Relaxed structures: AuCuSb2

Films of AuCuSb2 with (10-10) faces were cut to different thicknesses. Each has the bulk's composition, and bare surfaces. The in-plane lattice was held at the bulk's, and all atoms relaxed.

AuCuSb2 (P-3m1), relaxed in PBE (SIESTA):
{"group": "P-3m1", "cell": {"a": 4.41, "c": 5.352}, "sites": [["Au", "1b", 0, 0, 0.5], ["Cu", "1a", 0, 0, 0], ["Sb", "2d", "1/3", "2/3", 0.2252]]}

The (10-10) surface of AuCuSb2 (P-3m1), 3.7 Å film, relaxed in PBEsol (Quantum ESPRESSO):
4
Lattice="4.2893 0 0 0 5.2431 0 0 0 15.476" pbc="T T F"
Sb 0 1.17 6.778
Cu 2.145 0 7.738
Au 2.145 2.622 7.738
Sb 0 4.073 8.698

The (10-10) surface of AuCuSb2 (P-3m1), 3.7 Å film, relaxed in PBE (SIESTA):
4
Lattice="4.4096 0 0 0 5.3521 0 0 0 15.476" pbc="T T F"
Sb 0 1.164 6.727
Cu 2.205 0 7.738
Au 2.205 2.676 7.738
Sb 0 4.188 8.749

The (10-10) surface of AuCuSb2 (P-3m1), 7.4 Å film, relaxed in PBEsol (Quantum ESPRESSO):
8
Lattice="4.2893 0 0 0 5.2431 0 0 0 19.19" pbc="T T F"
Sb 0 1.235 6.661
Au 2.145 2.696 7.73
Cu 2.145 0.123 7.881
Sb 0 4.114 8.71
Sb 2.145 1.129 10.48
Cu 0 5.121 11.309
Au 0 2.547 11.46
Sb 2.145 4.008 12.529

The (10-10) surface of AuCuSb2 (P-3m1), 7.4 Å film, relaxed in PBE (SIESTA):
8
Lattice="4.4096 0 0 0 5.3521 0 0 0 19.19" pbc="T T F"
Sb 0 1.226 6.559
Au 2.205 2.771 7.631
Cu 2.205 0.156 7.831
Sb 0 4.219 8.662
Sb 2.205 1.133 10.528
Cu 0 5.196 11.359
Au 0 2.581 11.559
Sb 2.205 4.126 12.631

The (10-10) surface of AuCuSb2 (P-3m1), 11.1 Å film, relaxed in PBEsol (Quantum ESPRESSO):
12
Lattice="4.2893 0 0 0 5.2431 0 0 0 22.904" pbc="T T F"
Sb 0 1.252 6.621
Au 2.145 2.731 7.658
Cu 2.145 0.146 7.86
Sb 0 4.128 8.709
Sb 2.145 1.175 10.373
Cu 0 0 11.452
Au 0 2.622 11.452
Sb 2.145 4.068 12.531
Sb 0 1.115 14.195
Cu 2.145 5.097 15.044
Au 2.145 2.512 15.246
Sb 0 3.991 16.283

The (10-10) surface of AuCuSb2 (P-3m1), 11.1 Å film, relaxed in PBE (SIESTA):
12
Lattice="4.4096 0 0 0 5.3521 0 0 0 22.904" pbc="T T F"
Sb 0 1.231 6.474
Au 2.205 2.781 7.519
Cu 2.205 0.154 7.77
Sb 0 4.209 8.62
Sb 2.205 1.18 10.359
Cu 0 0 11.452
Au 0 2.676 11.452
Sb 2.205 4.172 12.545
Sb 0 1.143 14.284
Cu 2.205 5.198 15.134
Au 2.205 2.571 15.385
Sb 0 4.121 16.429

The (10-10) surface of AuCuSb2 (P-3m1), 14.9 Å film, relaxed in PBEsol (Quantum ESPRESSO):
16
Lattice="4.2893 0 0 0 5.2431 0 0 0 26.618" pbc="T T F"
Sb 0 1.209 6.617
Au 2.145 2.692 7.654
Cu 2.145 0.105 7.865
Sb 0 4.093 8.717
Sb 2.145 1.166 10.346
Au 0 2.651 11.376
Cu 0 0.022 11.473
Sb 2.145 4.08 12.567
Sb 0 1.163 14.051
Cu 2.145 5.221 15.145
Au 2.145 2.592 15.242
Sb 0 4.077 16.272
Sb 2.145 1.15 17.901
Cu 0 5.138 18.753
Au 0 2.552 18.964
Sb 2.145 4.034 20.001

The (10-10) surface of AuCuSb2 (P-3m1), 14.9 Å film, relaxed in PBE (SIESTA):
16
Lattice="4.4096 0 0 0 5.3521 0 0 0 26.618" pbc="T T F"
Sb 0 1.202 6.412
Au 2.205 2.76 7.444
Cu 2.205 0.132 7.722
Sb 0 4.183 8.562
Sb 2.205 1.172 10.281
Au 0 2.715 11.314
Cu 0 0.035 11.451
Sb 2.205 4.175 12.524
Sb 0 1.178 14.094
Cu 2.205 5.317 15.167
Au 2.205 2.637 15.304
Sb 0 4.181 16.337
Sb 2.205 1.169 18.056
Cu 0 5.22 18.896
Au 0 2.592 19.174
Sb 2.205 4.15 20.206
